Magnetic moments of Y3Pd4FeSn5 (C2/m)

The starting structure is that of Nd3Pd5Sn5 (C2/m), with the Pd on one of its sites replaced by Fe, and Nd replaced by Y.

Method
VASP relaxed the atoms and the lattice in PBE, with PBE PAW potentials (Fe_pv, Y_sv, Pd, Sn_d), a 520 eV cutoff, Gaussian smearing of 0.1 eV and 6×6×2 k-points along the computed cell's own vectors. The spins are collinear and spin–orbit coupling is left out, so no moment has an orbital part. An atom's moment is the part within a sphere round it, so the atoms' moments needn't add up to the cell's. In a test, such moments on V to Ni lay typically 0.2 to 0.4 μB from measured ordered moments. In a test, a search of spin orders like the one below ended with antiparallel spins for three in four known antiferromagnets, and with parallel ones for seven in eight ferromagnets.

Computing times, on virtual CPUs of a shared server
Method | k-points | Work | Runs | Total CPU time
PBE (VASP) | 6×6×2 | 1 cell of 26 atoms, relaxed | 6 | 20 h
A total includes any relaxation, mostly from another method's geometry, and further runs for band edges, spin states, other properties or references, whose cells and meshes can differ.

The PBE formation energy is against the pure elements, each relaxed by the same method, and has no fitted corrections. In a test on known compounds, such values lay typically 0.05 eV per atom from measured enthalpies, and over 0.18 in one case of ten. It doesn't show whether the crystal is stable against other compounds.

Structure
The crystal is monoclinic, C2/m (No. 12), with a = 17.595 Å, b = 4.457 Å, c = 14.259 Å, β = 100.6°. These and the sites are of the conventional cell, and the computed one has 26 atoms.

Element | Site | Position | Spin moment in PBE (μB)
Fe | 4i | 0.2571, 0, 0.4535 | 2.37
Y | 4i | 0.3657, 0, 0.6261 | −0.08
Y | 4i | 0.4008, 0, 0.2800 | 0.00
Y | 4i | 0.6391, 0, 0.0907 | 0.00
Pd | 4i | 0.4657, 0, 0.1077 | 0.01
Pd | 4i | 0.2138, 0, 0.7553 | 0.01
Pd | 4i | 0.2598, 0, 0.0827 | −0.02
Pd | 4i | 0.0028, 0, 0.3965 | −0.01
Sn | 4i | 0.0334, 0, 0.2192 | 0.00
Sn | 4i | 0.1512, 0, 0.5610 | −0.03
Sn | 4i | 0.2051, 0, 0.2572 | 0.00
Sn | 4i | 0.8507, 0, 0.0859 | 0.00
Sn | 2d | 0, 1/2, 1/2 | 0.01
Sn | 2a | 0, 0, 0 | 0.00

Results
Net spin moment of the 26-atom cell: PBE gives 4.52 μB
Formation energy: PBE gives −0.677 eV/atom
Volume: PBE gives 21.13 Å³ per atom

In PBE the state given has parallel spins, and no gap or one of under 0.1 eV. Its spins started with sizes of 3 μB on Fe. The crystal was first relaxed from a start with parallel spins, and one other pattern of signs was then tried at that geometry. The first state is the one given. The other had antiparallel spins that cancel, and lay 327 meV per atom of Fe above it. An order that wasn't tried may lie lower. The relaxation kept the symmetry of the atoms and their starting spins. Any distortions of under 0.02 Å were then averaged out.